Relaxed structures: V6RhPd

One point defect at a time was put into V6RhPd: Rh vacancy; C interstitial. The perfect cell has 32 atoms. Its lattice was held, and the atoms relaxed.

A neutral Rh vacancy in V6RhPd (Pm-3), 32-atom cell, relaxed in r2SCAN:
{"group": "Im-3", "cell": {"a": 9.525}, "sites": [["Pd", "8c", 0.25, 0.25, 0.25], ["Rh", "6b", 0, 0, 0.5], ["V", "24g", 0, 0.1238, 0.2436], ["V", "24g", 0, 0.3771, 0.2514]]}

A neutral Rh vacancy in V6RhPd (Pm-3), 32-atom cell, relaxed in PBEsol:
{"group": "Im-3", "cell": {"a": 9.466}, "sites": [["Pd", "8c", 0.25, 0.25, 0.25], ["Rh", "6b", 0, 0, 0.5], ["V", "24g", 0, 0.1235, 0.2449], ["V", "24g", 0, 0.3766, 0.2516]]}

A neutral C interstitial in V6RhPd (Pm-3), 32-atom cell, relaxed in r2SCAN:
33
Lattice="4.7624 4.7624 4.7624 -4.7624 4.7624 -4.7624 -4.7624 -4.7624 4.7624" pbc="T T T"
V -3.741 4.775 -2.365
V -4.807 2.437 -1.272
Rh -0.035 0 0.004
Rh -4.784 0.069 0.034
V -2.395 1.214 0.03
V -2.42 3.608 0.037
V -7.089 1.22 0.115
Rh -0.043 4.765 0.079
V -2.426 5.977 0.051
V -4.668 2.756 1.032
V -0.035 2.404 1.192
V -0.069 7.147 1.169
C -5.447 1.22 1.725
Pd -2.441 -2.328 2.416
V -3.695 0.046 2.414
V -1.263 0.059 2.37
Pd -2.402 2.438 2.409
Pd 2.329 2.397 2.42
V 1.13 4.734 2.431
V -1.239 4.803 2.434
V -3.614 4.852 2.432
Pd 2.263 7.069 2.372
V -6.154 -0.245 2.592
V -4.819 2.375 3.537
V -4.792 -2.414 3.621
V -0.032 2.466 3.601
Rh -0.078 0.168 4.705
V -2.433 -1.12 4.753
V -2.467 1.218 4.752
V -2.464 3.603 4.785
V 2.354 3.618 4.81
V -0.051 2.442 5.97
V -1.228 0.04 7.163

A neutral C interstitial in V6RhPd (Pm-3), 32-atom cell, relaxed in PBEsol:
33
Lattice="4.7328 4.7328 4.7328 -4.7328 4.7328 -4.7328 -4.7328 -4.7328 4.7328" pbc="T T T"
V -3.714 4.748 -2.353
V -4.779 2.42 -1.256
Rh -0.037 0.002 0
Rh -4.763 0.073 0.044
V -2.38 1.204 0.032
V -2.41 3.589 0.032
V -7.048 1.211 0.108
Rh -0.039 4.739 0.083
V -2.408 5.941 0.051
V -4.625 2.744 1.027
V -0.034 2.389 1.186
V -0.073 7.11 1.165
C -5.422 1.214 1.714
Pd -2.432 -2.313 2.402
V -3.673 0.057 2.398
V -1.253 0.054 2.352
Pd -2.382 2.422 2.395
Pd 2.325 2.374 2.398
V 1.124 4.699 2.423
V -3.594 4.818 2.411
V -1.228 4.774 2.418
Pd 2.245 7.022 2.355
V -6.114 -0.255 2.591
V -4.788 2.347 3.515
V -4.767 -2.394 3.6
V -0.027 2.458 3.577
V -2.42 -1.111 4.723
Rh -0.077 0.17 4.673
V -2.451 1.21 4.721
V -2.45 3.58 4.753
V 2.334 3.594 4.772
V -0.052 2.428 5.933
V -1.215 0.038 7.116
